Relaxed structures: MgSc5Se6

One point defect at a time was put into MgSc5Se6: Se vacancy (site 2 of 2); Se interstitial. The perfect cell has 36 atoms. Its lattice was held, and the atoms relaxed.

MgSc5Se6 (C2/m), relaxed in r2SCAN+rVV10:
{"group": "C2/m", "cell": {"a": 6.661, "b": 11.565, "c": 6.661, "beta": 109.46}, "sites": [["Mg", "2a", 0, 0, 0], ["Sc", "2d", 0, 0.5, 0.5], ["Sc", "4g", 0, 0.3323, 0], ["Sc", "4h", 0, 0.1675, 0.5], ["Se", "4i", 0.2447, 0, 0.7553], ["Se", "8j", 0.2463, 0.1635, 0.2481]]}

A neutral Se vacancy (site 2 of 2) in MgSc5Se6 (C2/m), 36-atom cell, relaxed in r2SCAN:
35
Lattice="-1.1152 -5.8039 -6.3046 -1.1152 5.8039 -6.3046 8.9132 0 -6.3049" pbc="T T T"
Se 3.351 -1.929 -14.177
Se 6.648 0.014 -14.181
Se 3.344 1.894 -14.193
Sc 7.725 -1.94 -12.688
Sc 1.108 1.866 -12.667
Mg 4.458 -0.028 -12.622
Sc 4.493 3.886 -12.596
Se 2.257 -0.015 -11.091
Se 5.54 1.885 -11.061
Se 5.625 5.782 -11.074
Se 5.54 -1.917 -11.041
Sc 6.65 -3.894 -9.478
Sc 3.301 -1.928 -9.478
Sc 0.022 -0.085 -9.466
Sc 3.334 1.913 -9.458
Sc -0.05 3.812 -9.472
Sc 6.716 3.825 -9.457
Sc 3.334 5.749 -9.474
Sc 6.704 0.033 -9.431
Se 1.112 -1.952 -7.864
Se 7.782 -1.958 -7.925
Se 4.399 -0.031 -7.859
Se 1.115 1.868 -7.897
Se 7.825 1.864 -7.865
Sc 5.607 1.891 -6.364
Mg 2.206 -0.023 -6.305
Sc -1.1 1.972 -6.296
Sc 2.16 3.867 -6.338
Mg -0.64 -4.985 -5.644
Se 3.29 -1.956 -4.773
Se 0.014 -0.049 -4.788
Se 3.313 1.884 -4.759
Se -0.043 3.916 -4.772
Sc 1.031 1.929 -3.178
Se 2.144 -0.042 -1.613

A neutral Se vacancy (site 2 of 2) in MgSc5Se6 (C2/m), 36-atom cell, relaxed in PBEsol:
35
Lattice="-1.1037 -5.7414 -6.2343 -1.1037 5.7414 -6.2343 8.8156 0 -6.2335" pbc="T T T"
Se 3.316 -1.903 -14.02
Se 6.576 0.024 -14.041
Se 3.309 1.878 -14.033
Sc 7.623 -1.896 -12.565
Sc 1.125 1.843 -12.55
Mg 4.409 -0.03 -12.477
Sc 4.441 3.843 -12.454
Se 2.221 -0.018 -10.961
Se 5.484 -1.904 -10.917
Se 5.479 1.863 -10.939
Se 5.57 5.724 -10.949
Sc 3.263 -1.922 -9.37
Sc 3.294 5.687 -9.366
Sc 6.554 -3.835 -9.342
Sc 0.03 -0.117 -9.341
Sc 6.626 0.024 -9.33
Sc 3.301 1.903 -9.344
Sc -0.034 3.797 -9.344
Sc 6.64 3.772 -9.343
Se 1.096 -1.949 -7.764
Se 7.71 -1.91 -7.813
Se 4.353 -0.035 -7.777
Se 1.094 1.843 -7.82
Se 7.746 1.826 -7.767
Sc 5.529 1.879 -6.294
Sc 2.148 3.809 -6.283
Mg 2.183 -0.02 -6.239
Sc -1.09 1.944 -6.233
Mg -0.637 -4.934 -5.577
Se 3.252 -1.94 -4.719
Se 0.007 -0.055 -4.735
Se 3.278 1.863 -4.706
Se -0.051 3.885 -4.737
Sc 1.022 1.919 -3.16
Se 2.109 -0.032 -1.585

A neutral Se interstitial in MgSc5Se6 (C2/m), 36-atom cell, relaxed in r2SCAN:
37
Lattice="-1.1152 -5.8039 -6.3046 -1.1152 5.8039 -6.3046 8.9132 0 -6.3049" pbc="T T T"
Sc 5.496 -1.852 -15.487
Sc 2.271 -0.051 -15.522
Sc 5.496 1.749 -15.487
Se 7.204 -0.051 -14.365
Se 4.385 -0.051 -14.071
Se 6.68 3.835 -14.139
Sc 4.373 3.771 -12.644
Mg 7.753 5.752 -12.559
Mg 4.731 -0.051 -11.754
Se 2.2 -0.051 -11.474
Se -1.22 1.868 -11.037
Se 5.654 -2.183 -10.932
Se 5.654 2.08 -10.932
Sc 3.133 -1.714 -9.711
Sc 0.267 -0.051 -9.735
Sc 3.133 1.611 -9.711
Sc -0.049 3.775 -9.501
Sc 6.679 -0.051 -9.448
Se 4.099 -3.44 -8.095
Se 4.099 3.337 -8.095
Se 1.086 -1.94 -7.905
Se 4.412 -0.051 -7.864
Se 1.086 1.837 -7.905
Se 7.795 1.866 -7.835
Mg 2.219 -0.051 -6.354
Sc 2.151 -3.873 -6.295
Sc -1.111 -1.926 -6.3
Sc -1.111 1.824 -6.3
Sc 5.488 1.93 -6.34
Sc 2.151 3.77 -6.295
Se 6.66 -0.051 -4.783
Se 3.293 -1.907 -4.731
Se 0.039 -0.051 -4.725
Se 3.293 1.805 -4.731
Se -0.105 3.833 -4.732
Sc 1.066 1.926 -3.196
Se 2.089 -0.051 -1.573

A neutral Se interstitial in MgSc5Se6 (C2/m), 36-atom cell, relaxed in PBEsol:
37
Lattice="-1.1037 -5.7414 -6.2343 -1.1037 5.7414 -6.2343 8.8156 0 -6.2335" pbc="T T T"
Sc 2.212 -0.051 -15.357
Sc 5.446 -1.833 -15.298
Sc 5.446 1.731 -15.298
Se 7.12 -0.051 -14.182
Se 6.611 3.795 -13.968
Se 4.31 -0.051 -13.912
Sc 4.326 3.727 -12.503
Mg 7.658 5.691 -12.398
Mg 4.764 -0.051 -11.625
Se 2.197 -0.051 -11.382
Se -1.219 1.85 -10.892
Se 5.601 -2.191 -10.775
Se 5.601 2.089 -10.775
Sc 0.256 -0.051 -9.651
Sc 3.094 -1.716 -9.642
Sc 3.094 1.614 -9.642
Sc -0.048 3.74 -9.387
Sc 6.637 -0.051 -9.334
Se 4.044 -3.406 -8.005
Se 4.044 3.304 -8.005
Se 1.074 -1.909 -7.84
Se 4.364 -0.051 -7.817
Se 1.074 1.807 -7.84
Se 7.715 1.845 -7.734
Mg 2.197 -0.051 -6.304
Sc 5.429 1.913 -6.269
Sc 2.099 -3.822 -6.228
Sc -1.097 -1.918 -6.219
Sc -1.097 1.817 -6.219
Sc 2.099 3.72 -6.228
Se 3.254 -1.881 -4.682
Se 0.048 -0.051 -4.678
Se 6.568 -0.051 -4.709
Se 3.254 1.78 -4.682
Se -0.115 3.79 -4.658
Sc 1.055 1.899 -3.152
Se 2.054 -0.051 -1.545

A neutral Se interstitial in MgSc5Se6 (C2/m), 36-atom cell, relaxed in r2SCAN+rVV10:
37
Lattice="-1.1112 -5.7824 -6.2799 -1.1112 5.7824 -6.2799 8.8808 0 -6.2801" pbc="T T T"
Sc 2.258 -0.051 -15.464
Sc 5.48 -1.846 -15.426
Sc 5.48 1.744 -15.426
Se 7.177 -0.051 -14.307
Se 6.657 3.822 -14.082
Se 4.367 -0.051 -14.014
Sc 4.358 3.756 -12.593
Mg 7.724 5.731 -12.509
Mg 4.728 -0.051 -11.708
Se 2.198 -0.051 -11.44
Se -1.22 1.86 -10.991
Se 5.633 -2.18 -10.883
Se 5.633 2.077 -10.883
Sc 3.12 -1.711 -9.681
Sc 0.267 -0.051 -9.704
Sc 3.12 1.609 -9.681
Sc -0.047 3.758 -9.463
Sc 6.658 -0.051 -9.411
Se 4.082 -3.428 -8.063
Se 4.082 3.326 -8.063
Se 1.082 -1.93 -7.875
Se 1.082 1.827 -7.875
Se 4.395 -0.051 -7.837
Se 7.768 1.858 -7.802
Sc 2.139 -3.855 -6.27
Sc -1.11 -1.92 -6.271
Mg 2.21 -0.051 -6.333
Sc -1.11 1.818 -6.271
Sc 5.469 1.924 -6.313
Sc 2.139 3.753 -6.27
Se 6.634 -0.051 -4.762
Se 3.281 -1.897 -4.713
Se 0.042 -0.051 -4.706
Se 3.281 1.794 -4.713
Se -0.109 3.82 -4.711
Sc 1.064 1.922 -3.183
Se 2.079 -0.051 -1.565
